Relaxed structures: ScInSi2O7

One point defect at a time was put into ScInSi2O7: Si vacancy; Li interstitial. The perfect cell has 33 atoms. Its lattice was held, and the atoms relaxed.

A neutral Si vacancy in ScInSi2O7 (C2), 33-atom cell, spin-polarized, relaxed in PBE (VASP):
32
Lattice="5.5942 0 4.6218 4.3793 -4.3363 -4.6383 4.3793 4.3363 -4.6383" pbc="T T T"
O 8.31 -0.965 -7.374
Si 6.993 -0.296 -6.692
O 10.503 0.043 -5.896
O 7.479 1.075 -5.925
O 6.286 -1.349 -5.608
O 5.985 2.278 -4.652
Sc 7.953 2.696 -4.731
Sc 10.801 -1.569 -4.584
In 7.659 -2.659 -4.531
O 5.754 -2.489 -3.605
O 8.983 -1.185 -3.559
O 9.177 1.518 -3.535
O 11.49 -0.022 -3.25
O 4.698 0.113 -3.25
Si 8.741 0.195 -2.667
O 7.145 0.348 -2.389
Si 5.619 0.142 -1.89
O 2.856 -0.004 -1.273
O 9.462 0.166 -1.196
O 8.685 -2.934 -1.023
O 5.451 -1.216 -0.99
O 5.227 1.424 -0.929
O 8.282 3.053 -0.95
In 6.709 -2.657 0.02
Sc 9.899 -1.474 -0.009
In 9.564 1.869 0.324
O 8 -1.325 1.036
O 7.573 1.312 1.083
O 3.707 -0.031 1.329
Si 7.533 -0.062 1.985
O 6.022 -0.311 2.512
Si 4.45 -0.018 2.786

A neutral Li interstitial in ScInSi2O7 (C2), 33-atom cell, spin-polarized, relaxed in PBE (VASP):
34
Lattice="5.5942 0 4.6218 4.3793 -4.3363 -4.6383 4.3793 4.3363 -4.6383" pbc="T T T"
Si 9.74 -0.04 -7.346
O 8.254 -0.497 -6.784
Si 6.685 -0.022 -6.529
O 10.653 0.029 -5.991
O 6.091 -1.291 -5.675
O 6.585 1.395 -5.695
In 4.547 1.755 -4.816
In 7.482 -2.433 -4.185
O 9.032 1.423 -3.705
O 5.811 3.071 -3.723
O 9.41 -1.301 -3.642
O 5.302 -2.954 -3.511
O 4.847 0.105 -3.369
O 11.622 0.115 -3.391
Si 8.868 0.029 -2.858
O 7.273 -0.371 -2.662
Li 3.955 1.843 -2.076
Si 5.8 -0.006 -2.027
O 3.016 0.105 -1.345
O 9.451 0.134 -1.338
O 5.776 1.407 -1.232
O 8.659 -2.858 -1.102
O 5.372 -1.262 -1.049
O 8.713 3.101 -0.971
Sc 3.429 -1.482 -0.076
In 6.681 -2.607 -0.042
Sc 9.887 -1.545 -0.049
Sc 6.779 2.732 -0.044
O 8.001 -1.213 0.93
O 8.085 1.497 1.072
O 3.816 -0.028 1.311
Si 7.739 0.101 1.885
O 6.188 0.07 2.346
Si 4.614 0.083 2.731
